Relaxed structures: In2Ga8P5Sb5

One point defect at a time was put into In2Ga8P5Sb5: Ga vacancy (site 8 of 8); P-on-In antisite (next to 2 P and 2 Sb); Sb vacancy (site 1 of 5). The perfect cell has 40 atoms. Its lattice was held, and the atoms relaxed.

A neutral Ga vacancy (site 8 of 8) in In2Ga8P5Sb5 (Cm), 40-atom cell, relaxed in r2SCAN:
39
Lattice="0 8.3235 0 0.5169 4.1618 -7.1968 -17.0554 -2.0809 0.0053" pbc="T T T"
Ga -6.244 6.274 -6.672
Ga -6.262 10.374 -6.677
Sb -8.874 6.201 -6.626
Sb -8.884 10.445 -6.63
Sb -15.956 4.16 -5.893
Sb -15.907 8.322 -5.933
In -12.893 8.335 -5.898
In -12.997 4.167 -5.607
Sb -5.655 4.156 -5.241
Sb -5.606 8.331 -5.205
Ga -3.036 4.149 -5.041
Ga -3.01 8.33 -5.031
P -12.267 2.073 -4.344
P -12.268 6.26 -4.34
Ga -9.9 2.095 -4.124
Ga -9.901 6.232 -4.122
P -2.452 2.08 -3.776
P -2.518 6.236 -3.792
Ga -0.088 2.082 -3.629
Ga -0.187 6.231 -3.605
P -9.076 4.163 -3.024
P -9.107 8.325 -3.029
Ga -6.674 4.161 -2.762
Ga -6.708 8.325 -2.766
Sb -16.274 2.095 -2.345
Sb -16.29 6.218 -2.348
In -13.461 2.632 -2.076
In -13.476 5.702 -2.072
P -5.88 2.081 -1.681
P -5.889 6.243 -1.68
Ga -3.437 2.079 -1.462
Ga -3.449 6.241 -1.462
Sb -12.77 0.006 -1.061
Ga -10.184 0.001 -0.903
Sb -10.649 4.157 -0.878
P -2.772 -0.001 -0.21
P -2.767 4.16 -0.207
Ga -0.383 -0.008 -0.008
Ga -0.38 4.166 -0.012

A neutral Ga vacancy (site 8 of 8) in In2Ga8P5Sb5 (Cm), 40-atom cell, relaxed in PBEsol:
39
Lattice="0 8.2892 0 0.5215 4.1446 -7.1771 -16.9733 -2.0723 0.0221" pbc="T T T"
Ga -6.21 6.26 -6.661
Ga -6.229 10.326 -6.665
Sb -8.84 6.188 -6.593
Sb -8.85 10.392 -6.595
Sb -15.856 4.143 -5.858
Sb -15.798 8.287 -5.912
In -12.81 8.296 -5.886
In -12.917 4.144 -5.568
Sb -5.65 4.142 -5.225
Sb -5.57 8.299 -5.181
Ga -3.019 4.132 -5.029
Ga -2.975 8.298 -5.018
P -12.212 2.047 -4.312
P -12.211 6.243 -4.315
Ga -9.848 2.093 -4.09
Ga -9.846 6.198 -4.089
P -2.432 2.074 -3.769
P -2.51 6.209 -3.783
Ga -0.066 2.074 -3.631
Ga -0.181 6.2 -3.599
P -9.054 4.145 -2.979
P -9.063 8.291 -3.012
Ga -6.674 8.291 -2.75
Ga -6.655 4.145 -2.745
Sb -16.171 2.086 -2.321
Sb -16.196 6.189 -2.325
In -13.373 2.62 -2.039
In -13.392 5.683 -2.047
P -5.846 2.074 -1.682
P -5.857 6.217 -1.679
Ga -3.409 2.072 -1.458
Ga -3.425 6.215 -1.457
Sb -12.708 0.003 -1.043
Ga -10.124 0.002 -0.885
Sb -10.688 4.143 -0.857
P -2.763 -0.001 -0.21
P -2.753 4.144 -0.207
Ga -0.379 -0.005 -0.008
Ga -0.371 4.145 -0.016

A neutral Ga vacancy (site 8 of 8) in In2Ga8P5Sb5 (Cm), 40-atom cell, relaxed in HSE06:
39
Lattice="0 8.3388 0 0.5293 4.1694 -7.1901 -17.0514 -2.0847 0.035" pbc="T T T"
Ga -6.237 10.394 -6.65
Sb -8.839 6.21 -6.621
Ga -6.214 6.28 -6.642
Sb -8.857 10.46 -6.627
Sb -15.956 4.17 -5.853
Sb -15.936 8.34 -5.896
In -12.996 8.34 -5.787
In -13.034 4.171 -5.606
Sb -5.626 4.161 -5.218
Sb -5.586 8.346 -5.185
Ga -3.01 4.157 -5.019
Ga -2.989 8.351 -5.011
P -12.28 2.086 -4.335
P -12.279 6.256 -4.336
Ga -9.907 2.078 -4.129
Ga -9.905 6.259 -4.128
P -2.432 2.088 -3.755
P -2.498 6.25 -3.776
Ga -0.063 2.09 -3.591
Ga -0.166 6.25 -3.577
P -9.066 4.168 -3.038
P -9.105 8.339 -3.025
Ga -6.7 8.339 -2.756
Ga -6.656 4.167 -2.749
Sb -16.267 2.109 -2.307
Sb -16.275 6.232 -2.314
In -13.475 5.731 -2.05
In -13.472 2.619 -2.05
P -5.879 2.082 -1.668
P -5.886 6.255 -1.667
Ga -3.431 2.084 -1.447
Ga -3.439 6.254 -1.448
Sb -12.767 0.006 -1.049
Ga -10.184 0.001 -0.896
Sb -10.558 4.159 -0.901
P -2.762 -0.001 -0.198
P -2.761 4.169 -0.197
Ga -0.368 0.004 -0.001
Ga -0.367 4.166 0.001

A neutral P-on-In antisite (next to 2 P and 2 Sb) in In2Ga8P5Sb5 (Cm), 40-atom cell, relaxed in r2SCAN:
40
Lattice="0 8.3235 0 0.5169 4.1618 -7.1968 -17.0554 -2.0809 0.0053" pbc="T T T"
Sb -8.751 6.244 -6.598
Ga -6.151 6.242 -6.628
Sb -8.762 10.403 -6.6
Ga -6.163 10.404 -6.638
Sb -15.935 4.161 -6.134
Sb -15.991 8.323 -5.994
In -13.138 8.324 -5.521
P -12.853 4.166 -5.324
Sb -5.531 4.155 -5.201
Sb -5.551 8.329 -5.19
Ga -2.95 4.161 -5.073
Ga -2.964 8.324 -5.068
P -12.109 2.197 -4.372
P -12.1 6.128 -4.371
Ga -9.726 2.078 -4.096
Ga -9.716 6.247 -4.094
Ga -0.09 6.244 -3.857
P -2.425 2.08 -3.819
P -2.433 6.243 -3.836
Ga -0.09 10.403 -3.674
P -8.999 4.158 -2.993
P -9.048 8.328 -2.955
Ga -6.606 4.158 -2.755
Ga -6.635 8.327 -2.739
Sb -16.33 2.129 -2.451
Sb -16.319 6.194 -2.452
In -13.569 2.098 -2.225
In -13.558 6.225 -2.222
P -5.834 2.081 -1.66
P -5.859 6.242 -1.674
Ga -3.404 2.08 -1.502
Ga -3.439 6.243 -1.523
Ga -10.008 0.003 -0.773
Sb -12.516 4.158 -0.811
Ga -9.935 4.159 -0.817
Sb -12.622 0.003 -0.64
P -2.774 -0.028 -0.277
P -2.782 4.189 -0.272
Ga -0.409 0.018 -0.109
Ga -0.416 4.142 -0.105

A neutral P-on-In antisite (next to 2 P and 2 Sb) in In2Ga8P5Sb5 (Cm), 40-atom cell, relaxed in PBEsol:
40
Lattice="0 8.2892 0 0.5215 4.1446 -7.1771 -16.9733 -2.0723 0.0221" pbc="T T T"
Sb -8.702 6.22 -6.564
Ga -6.107 6.216 -6.606
Sb -8.71 10.36 -6.568
Ga -6.115 10.361 -6.618
Sb -15.804 4.139 -6.114
Sb -15.902 8.287 -5.96
In -13.061 8.289 -5.486
P -12.827 4.151 -5.296
Sb -5.495 4.138 -5.177
Sb -5.522 8.295 -5.163
Ga -2.914 4.142 -5.053
Ga -2.934 8.291 -5.047
P -12.057 2.18 -4.355
P -12.048 6.115 -4.35
Ga -9.676 2.067 -4.073
Ga -9.667 6.227 -4.07
Ga -0.087 6.216 -3.86
P -2.425 2.071 -3.803
P -2.421 6.217 -3.827
Ga -0.1 2.071 -3.659
P -8.956 4.143 -2.984
P -9.009 8.295 -2.932
Ga -6.568 4.14 -2.741
Ga -6.602 8.294 -2.718
Sb -16.243 2.122 -2.427
Sb -16.232 6.165 -2.433
In -13.493 2.087 -2.215
In -13.483 6.202 -2.209
P -5.806 2.074 -1.653
P -5.821 6.215 -1.669
Ga -3.38 2.072 -1.493
Ga -3.404 6.216 -1.516
Ga -9.967 0.004 -0.755
Sb -12.453 4.141 -0.794
Ga -9.877 4.143 -0.811
Sb -12.578 0.004 -0.616
P -2.773 -0.024 -0.269
P -2.782 4.167 -0.264
Ga -0.418 0.012 -0.107
Ga -0.425 4.126 -0.097

A neutral P-on-In antisite (next to 2 P and 2 Sb) in In2Ga8P5Sb5 (Cm), 40-atom cell, relaxed in HSE06:
40
Lattice="0 8.3388 0 0.5293 4.1694 -7.1901 -17.0514 -2.0847 0.035" pbc="T T T"
Sb -8.738 6.259 -6.573
Ga -6.136 6.255 -6.604
Sb -8.745 10.418 -6.576
Ga -6.143 10.423 -6.612
Sb -15.928 4.172 -6.102
Sb -15.967 8.339 -5.935
In -13.121 8.339 -5.546
P -12.962 4.172 -5.331
Sb -5.513 4.165 -5.184
Sb -5.539 8.343 -5.168
Ga -2.93 4.169 -5.056
Ga -2.948 8.338 -5.05
P -12.133 2.174 -4.368
P -12.128 6.166 -4.371
Ga -9.739 2.078 -4.084
Ga -9.734 6.26 -4.083
P -2.407 2.083 -3.807
P -2.404 6.254 -3.824
Ga -0.049 6.257 -3.829
Ga -0.069 2.081 -3.641
P -9 4.167 -2.984
P -9.064 8.341 -2.931
Ga -6.598 4.166 -2.745
Ga -6.635 8.342 -2.721
Sb -16.31 2.128 -2.418
Sb -16.301 6.208 -2.416
In -13.558 2.098 -2.201
In -13.548 6.24 -2.201
P -5.846 6.254 -1.659
P -5.83 2.086 -1.647
Ga -3.392 2.084 -1.491
Ga -3.417 6.254 -1.509
Sb -12.504 4.167 -0.826
Ga -9.923 4.167 -0.801
Ga -10.016 0.001 -0.732
Sb -12.643 0.002 -0.605
P -2.752 -0.024 -0.264
P -2.762 4.193 -0.261
Ga -0.381 4.176 -0.096
Ga -0.372 8.336 -0.097

A neutral Sb vacancy (site 1 of 5) in In2Ga8P5Sb5 (Cm), 40-atom cell, relaxed in r2SCAN:
39
Lattice="0 8.3235 0 0.5169 4.1618 -7.1968 -17.0554 -2.0809 0.0053" pbc="T T T"
Sb -8.534 6.153 -6.513
Sb -8.496 10.519 -6.502
Ga -5.8 5.886 -6.406
Ga -5.766 10.773 -6.394
Sb -15.982 4.147 -5.979
Sb -15.971 8.328 -5.977
In -13.106 4.16 -5.572
In -13.096 8.329 -5.551
Ga -3.593 4.136 -5.453
Sb -5.579 8.325 -5.279
Ga -3.006 8.315 -5.046
P -12.146 2.096 -4.4
P -12.176 6.233 -4.393
Ga -9.725 2.082 -4.101
Ga -9.744 6.252 -4.1
P -2.601 6.149 -3.952
P -2.576 2.15 -3.943
Ga -0.235 2.138 -3.72
Ga -0.265 6.171 -3.734
P -9.022 8.326 -2.97
P -9.003 4.169 -2.915
Ga -6.601 8.325 -2.822
Sb -16.426 6.224 -2.483
Sb -16.287 2.089 -2.427
In -13.484 2.132 -2.26
Ga -6.728 4.166 -2.253
In -13.604 6.201 -2.296
P -5.816 2.045 -1.617
Ga -3.391 2.095 -1.61
Ga -3.393 6.219 -1.613
P -5.813 6.286 -1.609
Sb -12.543 -0.026 -0.887
Ga -9.942 -0.002 -0.774
Sb -12.415 4.203 -0.82
Ga -9.765 4.182 -0.632
P -2.8 -0.007 -0.389
P -2.743 4.158 -0.285
Ga -0.371 4.158 -0.077
Ga -0.418 8.316 -0.081

A neutral Sb vacancy (site 1 of 5) in In2Ga8P5Sb5 (Cm), 40-atom cell, relaxed in PBEsol:
39
Lattice="0 8.2892 0 0.5215 4.1446 -7.1771 -16.9733 -2.0723 0.0221" pbc="T T T"
Sb -8.466 6.12 -6.477
Sb -8.421 10.484 -6.463
Ga -5.736 5.8 -6.366
Ga -5.696 10.797 -6.347
Sb -15.892 4.131 -5.952
Sb -15.88 8.296 -5.949
In -13.038 4.14 -5.541
In -13.03 8.295 -5.513
Ga -3.525 4.121 -5.409
Sb -5.589 8.292 -5.301
Ga -3.012 8.281 -5.051
P -12.081 2.088 -4.373
P -12.111 6.204 -4.37
Ga -9.666 2.073 -4.076
Ga -9.686 6.226 -4.074
P -2.581 2.144 -3.938
P -2.612 6.119 -3.948
Ga -0.241 2.133 -3.725
Ga -0.278 6.133 -3.744
P -8.975 8.291 -2.954
P -8.959 4.152 -2.896
Ga -6.559 8.288 -2.821
Sb -16.364 6.192 -2.477
Sb -16.206 2.08 -2.406
In -13.556 6.166 -2.295
In -13.415 2.135 -2.241
Ga -6.699 4.15 -2.198
P -5.791 2.021 -1.597
Ga -3.377 2.089 -1.6
Ga -3.381 6.189 -1.603
P -5.79 6.275 -1.583
Sb -12.487 -0.035 -0.876
Ga -9.892 -0.004 -0.764
Sb -12.341 4.198 -0.792
Ga -9.692 4.168 -0.611
P -2.79 -0.007 -0.385
P -2.741 4.14 -0.283
Ga -0.375 4.143 -0.08
Ga -0.415 8.283 -0.089

A neutral Sb vacancy (site 1 of 5) in In2Ga8P5Sb5 (Cm), 40-atom cell, relaxed in HSE06:
39
Lattice="0 8.3388 0 0.5293 4.1694 -7.1901 -17.0514 -2.0847 0.035" pbc="T T T"
Sb -8.589 6.192 -6.509
Sb -8.482 10.565 -6.475
Ga -5.886 5.939 -6.427
Ga -5.75 10.836 -6.366
Sb -15.96 4.144 -5.944
Sb -15.946 8.335 -5.938
In -13.095 4.167 -5.557
In -13.082 8.344 -5.525
Ga -3.455 4.068 -5.383
Sb -5.574 8.353 -5.258
Ga -2.997 8.302 -5.052
P -12.152 2.104 -4.382
P -12.189 6.242 -4.372
Ga -9.739 2.094 -4.089
Ga -9.767 6.281 -4.085
P -2.53 2.112 -3.912
P -2.583 6.129 -3.944
Ga -0.167 2.13 -3.706
Ga -0.224 6.161 -3.735
P -9.033 8.352 -2.954
P -9.015 4.193 -2.907
Ga -6.616 8.345 -2.81
Sb -16.415 6.214 -2.459
Sb -16.264 2.088 -2.386
In -13.6 6.215 -2.267
In -13.459 2.152 -2.226
Ga -6.745 4.189 -2.232
P -5.82 2.057 -1.618
Ga -3.384 2.088 -1.58
Ga -3.387 6.213 -1.599
P -5.813 6.314 -1.587
Sb -12.571 -0.021 -0.881
Ga -9.976 0.005 -0.76
Sb -12.428 4.229 -0.798
Ga -9.787 4.23 -0.623
P -2.769 -0.027 -0.371
P -2.724 4.151 -0.277
Ga -0.33 4.158 -0.076
Ga -0.364 8.321 -0.09
